Relaxed structures: ZrW2TiSi4

In ZrW2TiSi4 at 4 GPa, every Ti atom was replaced by V or Hf. Each began in the structure of ZrW2TiSi4, and the atoms and the lattice relaxed at 4 GPa within its symmetry.

ZrW2TiSi4 (Pmm2), at 4 GPa, relaxed in LDA (SIESTA):
{"group": "Pmm2", "cell": {"a": 3.128, "b": 7.814, "c": 4.818}, "sites": [["Si", "2g", 0, 0.2649, 0.6313], ["Si", "2h", 0.5, 0.2484, 0.1064], ["Ti", "1b", 0, 0.5, 0.9909], ["W", "1a", 0, 0, 0.9801], ["W", "1d", 0.5, 0.5, 0.4758], ["Zr", "1c", 0.5, 0, 0.4838]]}

ZrW2VSi4 (Pmm2), at 4 GPa, relaxed in r2SCAN (VASP):
{"group": "Pmm2", "cell": {"a": 3.145, "b": 7.639, "c": 4.958}, "sites": [["Si", "2g", 0, 0.2688, 0.6447], ["Si", "2h", 0.5, 0.2548, 0.1054], ["V", "1b", 0, 0.5, 0.9834], ["W", "1a", 0, 0, 0.9763], ["W", "1d", 0.5, 0.5, 0.4687], ["Zr", "1c", 0.5, 0, 0.4775]]}

ZrW2VSi4 (Pmm2), at 4 GPa, relaxed in PBE (VASP):
{"group": "Pmm2", "cell": {"a": 3.124, "b": 7.746, "c": 4.967}, "sites": [["Si", "2g", 0, 0.2676, 0.6446], ["Si", "2h", 0.5, 0.2548, 0.1079], ["V", "1b", 0, 0.5, 0.9814], ["W", "1a", 0, 0, 0.9753], ["W", "1d", 0.5, 0.5, 0.4679], ["Zr", "1c", 0.5, 0, 0.4762]]}

ZrW2VSi4 (Pmm2), at 4 GPa, relaxed in LDA (SIESTA):
{"group": "Pmm2", "cell": {"a": 3.075, "b": 7.719, "c": 4.85}, "sites": [["Si", "2g", 0, 0.2669, 0.6436], ["Si", "2h", 0.5, 0.2554, 0.1061], ["V", "1b", 0, 0.5, 0.983], ["W", "1a", 0, 0, 0.9768], ["W", "1d", 0.5, 0.5, 0.4693], ["Zr", "1c", 0.5, 0, 0.4776]]}

ZrW2HfSi4 (Pmm2), at 4 GPa, relaxed in r2SCAN (VASP):
{"group": "Pmm2", "cell": {"a": 3.222, "b": 7.853, "c": 5.032}, "sites": [["Hf", "1b", 0, 0.5, 0.9915], ["Si", "2g", 0, 0.2644, 0.6186], ["Si", "2h", 0.5, 0.2371, 0.1142], ["W", "1a", 0, 0, 0.9795], ["W", "1d", 0.5, 0.5, 0.4797], ["Zr", "1c", 0.5, 0, 0.4895]]}

ZrW2HfSi4 (Pmm2), at 4 GPa, relaxed in PBE (VASP):
{"group": "Pmm2", "cell": {"a": 3.215, "b": 7.937, "c": 5.033}, "sites": [["Hf", "1b", 0, 0.5, 0.99], ["Si", "2g", 0, 0.2632, 0.6184], ["Si", "2h", 0.5, 0.2379, 0.1159], ["W", "1a", 0, 0, 0.9794], ["W", "1d", 0.5, 0.5, 0.4792], ["Zr", "1c", 0.5, 0, 0.4889]]}

ZrW2HfSi4 (Pmm2), at 4 GPa, relaxed in LDA (SIESTA):
{"group": "Pmm2", "cell": {"a": 3.171, "b": 7.873, "c": 4.921}, "sites": [["Hf", "1b", 0, 0.5, 0.9908], ["Si", "2g", 0, 0.2624, 0.6178], ["Si", "2h", 0.5, 0.2392, 0.1143], ["W", "1a", 0, 0, 0.9809], ["W", "1d", 0.5, 0.5, 0.4802], ["Zr", "1c", 0.5, 0, 0.4899]]}
